In3GaSb4Se4Te8 (Pm)

This crystal was derived from InSbSeTe2 (R3m; itself made from Sb2Te3 by substitution) by replacing 25% of the In by Ga in an ordered pattern.

Method
Quantum ESPRESSO relaxed the cell in rev-vdW-DF2, with GBRV 1.5 ultrasoft PBE pseudopotentials, cutoffs of 50 Ry for the orbitals and 400 Ry for the density, and Gaussian smearing of 0.02 eV. A copy was also relaxed with r2SCAN+D3(BJ) (VASP).

Computing times, on virtual CPUs of a shared Intel Xeon server
Method | k-points | One run
rev-vdW-DF2 (Quantum ESPRESSO) | 5×3×1 | 13 min on 8 CPUs
r2SCAN+D3(BJ) (VASP) | 5×3×1 | not given
One run is the wall time to compute the 20-atom cell from scratch, at fixed geometry with those k-points, plus any analysis of its bands, orbitals and charges, which differs between methods.

Spin-orbit coupling is left out of the properties listed below, though the crystal holds Sb and Te.

Properties
Property | Method and value
Band gap (eV) | rev-vdW-DF2 gives 0.00, r2SCAN+D3(BJ) gives 0.17
Formation energy (eV/atom) | rev-vdW-DF2 gives −0.217, r2SCAN+D3(BJ) gives −0.288
Volume per atom (Å³) | rev-vdW-DF2 gives 29.60, r2SCAN+D3(BJ) gives 30.08

It has no band gap in rev-vdW-DF2.

Structure
The crystal is monoclinic (Pm). Its primitive cell in POSCAR format:
In3GaSb4Se4Te8
1.0
-2.0996 3.6367 0
-6.3723 -3.679 -0.1428
2.4474 1.413 19.214
Se Ga In Sb Te
4 1 3 4 8
Direct
0 0.8981 0.6881
0.5 0.395 0.684
0 0.981 0.9909
0.5 0.4815 0.9908
0 0.8331 0.396
0.5 0.32 0.406
0 0.291 0.9011
0.5 0.7893 0.9006
0 0.6984 0.0862
0.5 0.1986 0.0877
0 0.2105 0.6044
0.5 0.7137 0.6123
0.5 0.0865 0.8208
0 0.5846 0.8198
0 0.1145 0.3226
0.5 0.6289 0.3284
0.5 0.9001 0.1767
0 0.4028 0.1782
0.5 0.9801 0.4995
0 0.4923 0.5062